Relaxed structures from a DFT study of Zn on Si's site in Si2ON2 (Cmc21)

They can include metastable forms and reference structures, such as a clean host or a free molecule. Learned potentials proposed many of the starting structures, and made any amorphous part.

A periodic cell (N32O16Si31Zn, charge +2), relaxed in DD-RSH-CAM:
80
Lattice="8.8846 -5.5009 0 -8.8846 -5.5009 0 0 -5.5009 -9.712" pbc="T T T"
Si -2.873 -12.894 -9.704
Si 1.506 -10.093 -9.617
Si 7.255 -10.116 -9.635
O -0.045 -9.816 -9.607
O -4.445 -12.55 -9.534
O -0.149 -15.249 -9.214
N -1.974 -11.636 -8.954
N -2.526 -8.875 -8.965
N -2.619 -14.395 -8.944
N 1.972 -11.604 -8.926
N 6.829 -11.63 -8.929
N 2.405 -8.812 -8.897
N -6.133 -10.287 -8.792
N -6.561 -11.432 -8.682
Si 1.595 -11.893 -7.276
Si -1.558 -11.798 -7.291
Si -2.848 -9.06 -7.286
Si 5.996 -9.025 -7.264
Si -1.627 -6.289 -7.292
Si -6.007 -9.324 -7.16
Si 2.86 -9.088 -7.235
O -0.034 -6.634 -7.196
O 0.016 -12.109 -7.12
O -4.425 -9.43 -7.091
Si 1.513 -6.361 -7.092
O 4.425 -9.307 -7.026
N -6.45 -7.751 -6.602
N -2.469 -13.03 -6.518
N 2.017 -10.401 -6.522
N -1.92 -10.289 -6.53
N 6.907 -10.293 -6.514
N -2.49 -7.561 -6.523
N 2.42 -7.622 -6.451
N 1.937 -4.925 -6.324
Si -1.516 -10.151 -4.861
Si 1.623 -10.244 -4.854
Si -6.045 -7.555 -4.894
Si -2.888 -7.444 -4.861
Si 6.035 -7.368 -4.854
Si 2.909 -7.469 -4.82
Si -1.628 -4.66 -4.845
O -4.48 -7.295 -4.689
Si 1.508 -4.745 -4.713
O 0.063 -9.898 -4.639
O 4.453 -7.081 -4.636
O -0.05 -4.471 -4.528
N 1.953 -11.802 -4.179
N -1.945 -11.628 -4.087
N 2.571 -8.986 -4.128
N -2.404 -8.9 -4.08
N 6.416 -8.871 -4.103
N -2.075 -6.146 -4.089
N -6.434 -9.018 -4.008
N 1.934 -6.266 -4.03
Si 2.952 -9.177 -2.481
Si -7.287 -6.381 -2.494
Si -2.794 -9.062 -2.421
Si 1.455 -6.446 -2.446
Si -1.681 -6.274 -2.435
Si 7.37 -6.276 -2.429
Si 2.962 -3.647 -2.386
Si -2.823 -3.491 -2.441
O 0.037 -12.125 -2.232
O -4.368 -9.394 -2.191
O 4.496 -9.182 -2.179
O -0.09 -6.531 -2.189
N 2.066 -10.42 -1.857
N -2.484 -7.555 -1.653
N 6.489 -7.526 -1.67
N -2.027 -4.789 -1.671
N -1.875 -10.276 -1.638
N -6.453 -7.676 -1.645
N 2.284 -7.713 -1.605
N 2.243 -5.089 -1.48
Zn 0.952 -9.306 -0.83
Si 2.977 -6.623 -0.461
O 4.432 -6.982 -0.027
Si -1.639 -4.637 -0.019
Si -2.852 -1.872 -0.042
Si 2.921 -1.907 -0.041

A periodic cell (N32O16Si31Zn, charge -1, net moment 1 μB), relaxed in DD-RSH-CAM:
80
Lattice="8.8846 -5.5009 0 -8.8846 -5.5009 0 0 -5.5009 -9.712" pbc="T T T"
Si -2.944 -12.919 -9.706
Si 2.943 -12.949 -9.702
Si -1.573 -10.188 -9.689
Si 1.593 -10.23 -9.708
Zn -7.408 -10.126 -9.651
Si 7.221 -10.112 -9.662
Si 2.812 -7.462 -9.69
Si -2.835 -7.406 -9.703
O -4.504 -12.578 -9.574
O 4.501 -12.518 -9.615
O 0.011 -9.946 -9.492
O -0.247 -15.093 -9.332
N 1.983 -11.718 -8.956
N 2.535 -9.016 -8.962
N -2.007 -11.682 -8.935
N 6.918 -11.662 -8.926
N -6.145 -8.877 -8.911
N -2.462 -8.916 -8.927
N 6.176 -8.933 -8.943
N 1.87 -6.37 -8.913
Si 1.585 -11.881 -7.298
Si -1.566 -11.835 -7.282
Si -5.936 -9.087 -7.296
Si -2.834 -9.064 -7.251
Si 2.843 -9.094 -7.277
Si 5.951 -9.058 -7.261
Si -1.565 -6.286 -7.272
Si 1.563 -6.346 -7.302
O 0.003 -12.13 -7.09
O -0.014 -6.533 -6.968
O -4.376 -9.355 -6.928
O 4.4 -9.334 -6.945
N -2.475 -13.068 -6.506
N 2.485 -13.108 -6.511
N -6.847 -10.358 -6.534
N 1.962 -10.369 -6.537
N -1.919 -10.325 -6.515
N 6.865 -10.307 -6.508
N -2.438 -7.563 -6.506
N 2.421 -7.617 -6.504
Si 1.591 -10.223 -4.875
Si -6.003 -7.477 -4.874
Si 2.862 -7.452 -4.88
Si -2.852 -7.43 -4.851
Si -1.568 -4.679 -4.862
Si 1.593 -4.712 -4.892
Si -1.554 -10.18 -4.847
Si 6.021 -7.428 -4.844
O 0.014 -4.435 -4.683
O 0.024 -9.941 -4.616
O -4.432 -7.191 -4.636
O 4.44 -7.19 -4.643
N -1.996 -11.66 -4.077
N 1.958 -11.741 -4.145
N -6.419 -8.96 -4.1
N 2.49 -8.955 -4.119
N -2.427 -8.915 -4.078
N 6.461 -8.912 -4.076
N -1.988 -6.162 -4.076
N 1.984 -6.2 -4.099
Si 2.941 -9.033 -2.482
Si -7.31 -6.405 -2.494
Si -2.868 -9.068 -2.423
Si -1.572 -6.33 -2.416
Si 1.585 -6.346 -2.437
Si 7.297 -6.291 -2.411
Si -2.811 -3.566 -2.415
Si 2.863 -3.6 -2.441
O 0.002 -12.025 -2.253
O -4.446 -9.341 -2.254
O 4.489 -9.344 -2.23
O 0.005 -6.609 -2.237
N 2.05 -10.37 -1.824
N -6.446 -7.615 -1.676
N -2.477 -7.573 -1.651
N 2.491 -7.595 -1.68
N 1.979 -4.854 -1.67
N -2.023 -10.329 -1.639
N 6.484 -7.589 -1.647
N -1.956 -4.834 -1.645

A periodic cell (N32O16Si31Zn, charge -2), relaxed in DD-RSH-CAM:
80
Lattice="8.8846 -5.5009 0 -8.8846 -5.5009 0 0 -5.5009 -9.712" pbc="T T T"
Si -2.948 -12.919 -9.706
Si 2.935 -12.946 -9.71
Si -1.579 -10.184 -9.696
Si 1.595 -10.221 -9.706
Si 7.238 -10.112 -9.66
Si -2.844 -7.4 -9.706
Si 2.803 -7.45 -9.705
O -4.503 -12.58 -9.565
O 4.497 -12.503 -9.598
O 0.005 -9.944 -9.498
O -0.237 -15.097 -9.308
N 1.982 -11.707 -8.955
N 2.531 -9.005 -8.96
N -2.01 -11.679 -8.938
N 6.92 -11.664 -8.926
N -6.151 -8.863 -8.903
N -2.467 -8.914 -8.933
N 6.177 -8.934 -8.948
N 1.867 -6.367 -8.908
Si 1.591 -11.864 -7.296
Si -1.565 -11.829 -7.287
Si -5.945 -9.076 -7.293
Si -2.838 -9.059 -7.256
Si 2.835 -9.085 -7.275
Si 5.952 -9.055 -7.266
Si -1.561 -6.283 -7.272
Si 1.568 -6.333 -7.302
O 0.004 -12.116 -7.099
O 4.4 -9.323 -6.954
O -0.012 -6.526 -6.954
O -4.378 -9.344 -6.924
N -2.466 -13.067 -6.51
N 2.478 -13.099 -6.508
N 1.96 -10.358 -6.53
N -6.847 -10.348 -6.526
N -1.927 -10.321 -6.516
N 6.859 -10.306 -6.506
N -2.435 -7.561 -6.504
N 2.424 -7.605 -6.506
Si 1.606 -10.212 -4.851
Si -6.018 -7.469 -4.865
Si 2.873 -7.453 -4.876
Si -1.571 -4.674 -4.86
Si 1.598 -4.712 -4.884
Si -1.545 -10.179 -4.847
Si -2.857 -7.429 -4.849
Si 6.027 -7.417 -4.847
O 4.452 -7.152 -4.665
O 0.012 -4.44 -4.683
O 0.026 -9.923 -4.639
O -4.435 -7.198 -4.641
N -1.985 -11.657 -4.078
N 1.958 -11.739 -4.146
N -6.418 -8.96 -4.095
N -2.426 -8.915 -4.08
N 2.52 -8.944 -4.136
N 6.461 -8.903 -4.08
N -1.995 -6.157 -4.075
N 1.986 -6.199 -4.095
Si 2.873 -9.099 -2.452
Si -7.297 -6.318 -2.459
Si -2.867 -9.075 -2.422
Si 1.594 -6.35 -2.429
Si -1.576 -6.324 -2.415
Si 7.323 -6.305 -2.41
Si -2.842 -3.556 -2.419
Si 2.851 -3.584 -2.429
O 0 -12.115 -2.269
O -4.446 -9.338 -2.255
O 4.476 -9.304 -2.247
O 0.001 -6.589 -2.243
N 1.979 -10.34 -1.873
N -6.453 -7.613 -1.676
N -2.476 -7.575 -1.651
N 2.492 -7.587 -1.676
N 1.979 -4.853 -1.664
N -2.012 -10.333 -1.639
N 6.471 -7.583 -1.646
N -1.972 -4.827 -1.648
Zn -7.381 -4.625 -0.013

A periodic cell (N32O16Si31Zn, charge -1, net moment 1 μB), relaxed in DD-RSH-CAM:
80
Lattice="8.8846 -5.5009 0 -8.8846 -5.5009 0 0 -5.5009 -9.712" pbc="T T T"
Si -2.924 -12.91 -9.705
Si -1.584 -10.182 -9.698
Si 7.204 -10.122 -9.662
O 4.486 -12.521 -9.592
O -4.497 -12.548 -9.537
O 0 -9.935 -9.497
O -0.268 -15.139 -9.264
N 1.983 -11.703 -8.952
N 2.488 -8.977 -8.956
N 6.163 -8.928 -8.952
N -2.002 -11.676 -8.935
N 6.89 -11.669 -8.935
N -6.17 -8.873 -8.899
N -2.47 -8.917 -8.932
N 1.954 -6.313 -8.901
Si 1.587 -11.859 -7.291
Si -1.563 -11.827 -7.281
Si -5.938 -9.058 -7.289
Si -2.833 -9.06 -7.255
Si 2.835 -9.088 -7.267
Si 5.956 -9.054 -7.266
Si -1.578 -6.286 -7.292
Si 1.579 -6.326 -7.212
O 0.006 -12.118 -7.094
O 0.003 -6.559 -7.079
O 4.397 -9.328 -6.972
O -4.379 -9.336 -6.928
N -2.466 -13.069 -6.513
N 2.48 -13.093 -6.507
N -6.838 -10.344 -6.517
N -1.927 -10.322 -6.514
N 1.951 -10.347 -6.532
N 6.871 -10.31 -6.516
N -2.42 -7.563 -6.504
N 2.447 -7.595 -6.494
Si 1.598 -10.208 -4.851
Si -6.01 -7.456 -4.865
Si -2.853 -7.429 -4.851
Si -1.571 -4.677 -4.863
Si 1.601 -4.702 -4.864
Si -1.547 -10.176 -4.845
Si 2.895 -7.452 -4.849
Si 6.042 -7.417 -4.846
O 4.466 -7.15 -4.654
O 0.016 -4.449 -4.699
O 0.025 -9.911 -4.634
O -4.431 -7.188 -4.644
N -1.972 -11.658 -4.078
N 1.953 -11.735 -4.145
N -6.412 -8.951 -4.097
N -2.435 -8.915 -4.079
N 2.521 -8.947 -4.136
N 6.467 -8.907 -4.084
N -1.987 -6.16 -4.079
N 1.989 -6.198 -4.094
Si 2.884 -9.104 -2.454
Si -7.305 -6.316 -2.468
Si -2.868 -9.071 -2.422
Si 1.589 -6.36 -2.427
Si -1.577 -6.322 -2.417
Si 7.321 -6.306 -2.408
Si -2.837 -3.559 -2.424
Si 2.851 -3.599 -2.439
O 0.001 -12.114 -2.241
O -4.451 -9.326 -2.235
O 4.48 -9.311 -2.249
O 0 -6.595 -2.239
N 1.994 -10.351 -1.866
N -6.461 -7.621 -1.674
N -2.483 -7.57 -1.65
N 2.485 -7.598 -1.674
N 6.464 -7.584 -1.652
N 1.978 -4.857 -1.665
N -2.015 -10.33 -1.642
N -1.968 -4.827 -1.65
Zn 1.449 -10.035 -0.062
Si 2.929 -7.448 0.001
Si 1.576 -4.731 -0.001
Si 2.874 -2.01 -0.042
Si -2.857 -1.913 -0.003

A periodic cell (N32O16Si31Zn, net moment 2 μB), relaxed in DD-RSH-CAM:
80
Lattice="8.8846 -5.5009 0 -8.8846 -5.5009 0 0 -5.5009 -9.712" pbc="T T T"
Zn 1.436 -15.532 -9.698
Si -2.923 -12.909 -9.703
Si 2.94 -12.944 -9.704
Si -1.579 -10.186 -9.691
Si 7.182 -10.116 -9.67
O 4.492 -12.522 -9.616
O -4.5 -12.538 -9.546
O 0.004 -9.933 -9.489
O -0.279 -15.111 -9.33
N 1.984 -11.711 -8.957
N 2.491 -8.983 -8.954
N -2.002 -11.678 -8.931
N 6.901 -11.665 -8.94
N -6.151 -8.883 -8.908
N -2.468 -8.917 -8.934
N 6.151 -8.928 -8.948
N 1.952 -6.314 -8.908
Si 1.576 -11.871 -7.299
Si -1.567 -11.833 -7.277
Si -5.922 -9.062 -7.287
Si -2.824 -9.063 -7.255
Si 2.841 -9.101 -7.267
Si 5.953 -9.059 -7.261
Si -1.582 -6.288 -7.292
Si 1.574 -6.329 -7.214
O 0.001 -12.134 -7.089
O 0.001 -6.561 -7.09
O 4.396 -9.339 -6.957
O -4.37 -9.347 -6.927
N -2.481 -13.07 -6.51
N 2.485 -13.094 -6.514
N 1.941 -10.355 -6.537
N -6.837 -10.342 -6.528
N -1.916 -10.322 -6.513
N 6.876 -10.312 -6.516
N -2.424 -7.564 -6.505
N 2.443 -7.606 -6.5
Si 1.578 -10.214 -4.873
Si -5.997 -7.461 -4.878
Si -2.85 -7.424 -4.851
Si 2.879 -7.444 -4.858
Si -1.568 -4.678 -4.865
Si 1.596 -4.697 -4.876
Si -1.558 -10.178 -4.844
Si 6.031 -7.427 -4.845
O 0.017 -4.438 -4.696
O 0.018 -9.922 -4.604
O -4.431 -7.176 -4.636
O 4.45 -7.182 -4.633
N -1.983 -11.664 -4.079
N 1.957 -11.732 -4.145
N 2.488 -8.951 -4.121
N -6.417 -8.945 -4.098
N -2.443 -8.915 -4.082
N 6.461 -8.914 -4.081
N -1.978 -6.161 -4.078
N 1.984 -6.192 -4.096
Si 2.949 -9.03 -2.485
Si -7.325 -6.395 -2.503
Si -2.877 -9.06 -2.426
Si -1.575 -6.328 -2.417
Si 1.575 -6.349 -2.433
Si 7.287 -6.29 -2.411
Si -2.81 -3.571 -2.421
Si 2.854 -3.607 -2.446
O -0.004 -12.006 -2.222
O 4.49 -9.351 -2.228
O -4.458 -9.314 -2.233
O 0.001 -6.615 -2.231
N 2.061 -10.373 -1.823
N -6.461 -7.61 -1.672
N 2.478 -7.601 -1.675
N 6.479 -7.593 -1.653
N 1.97 -4.852 -1.668
N -2.043 -10.327 -1.644
N -2.49 -7.566 -1.65
N -1.954 -4.833 -1.646
Si 1.573 -4.734 0
Si 2.879 -2.018 -0.025
Si -2.846 -1.913 0

A periodic cell (N32O16Si31Zn, charge +1, net moment 3 μB), relaxed in DD-RSH-CAM:
80
Lattice="8.8846 -5.5009 0 -8.8846 -5.5009 0 0 -5.5009 -9.712" pbc="T T T"
Si -2.921 -12.91 -9.704
Si -1.567 -10.199 -9.7
Si 7.193 -10.107 -9.671
O 4.504 -12.633 -9.576
O -4.499 -12.539 -9.538
O 0.013 -9.945 -9.489
O -0.266 -15.09 -9.321
N 2.498 -8.99 -8.954
N 2.624 -14.339 -8.883
N -2 -11.68 -8.934
N 1.986 -11.711 -8.948
N 6.899 -11.656 -8.942
N -2.43 -8.921 -8.939
N 6.167 -8.925 -8.945
N 1.968 -6.315 -8.898
Si -1.575 -11.835 -7.278
Si 1.566 -11.85 -7.28
Si -2.801 -9.066 -7.272
Si 2.853 -9.095 -7.265
Si 5.96 -9.056 -7.258
Si -1.591 -6.287 -7.29
Si -5.938 -9.068 -7.197
Si 1.565 -6.345 -7.207
O 0 -12.128 -7.093
O -4.382 -9.366 -7.064
O -0.006 -6.564 -7.096
O 4.402 -9.342 -6.963
N -2.479 -13.069 -6.503
N 2.476 -13.09 -6.509
N -6.859 -10.343 -6.522
N -1.929 -10.327 -6.51
N 1.95 -10.348 -6.532
N 6.877 -10.312 -6.515
N -2.44 -7.568 -6.512
N 2.449 -7.601 -6.499
Si 1.573 -10.201 -4.869
Si -6.003 -7.453 -4.86
Si -2.853 -7.428 -4.853
Si 2.887 -7.436 -4.859
Si -1.581 -4.68 -4.861
Si 1.574 -4.696 -4.859
Si -1.56 -10.173 -4.841
Si 6.032 -7.423 -4.838
O -4.437 -7.181 -4.652
O 0.005 -4.432 -4.683
O 0.017 -9.908 -4.61
O 4.451 -7.166 -4.623
N -1.971 -11.663 -4.078
N 1.95 -11.725 -4.147
N -6.422 -8.946 -4.099
N -2.452 -8.917 -4.081
N 2.496 -8.942 -4.122
N 6.447 -8.917 -4.08
N -1.984 -6.166 -4.082
N 1.977 -6.191 -4.099
Si 2.962 -9.031 -2.499
Si -7.318 -6.399 -2.506
Si -2.875 -9.06 -2.423
Si -1.579 -6.331 -2.422
Si 1.562 -6.347 -2.444
Si 7.298 -6.282 -2.412
Si -2.803 -3.568 -2.419
Si 2.863 -3.611 -2.447
O 0.009 -11.99 -2.205
O -4.455 -9.326 -2.226
O 4.493 -9.337 -2.197
O -0.002 -6.622 -2.229
N 2.085 -10.375 -1.825
N -6.457 -7.615 -1.671
N -2.492 -7.565 -1.651
N 2.485 -7.597 -1.681
N 6.488 -7.587 -1.656
N 1.98 -4.861 -1.669
N -1.951 -4.835 -1.651
N -2.031 -10.321 -1.642
Zn 1.391 -10.118 -0.033
Si 2.947 -7.357 -0.041
Si 1.571 -4.722 -0.008
Si 2.886 -2.027 -0.027
Si -2.802 -1.927 -0.003
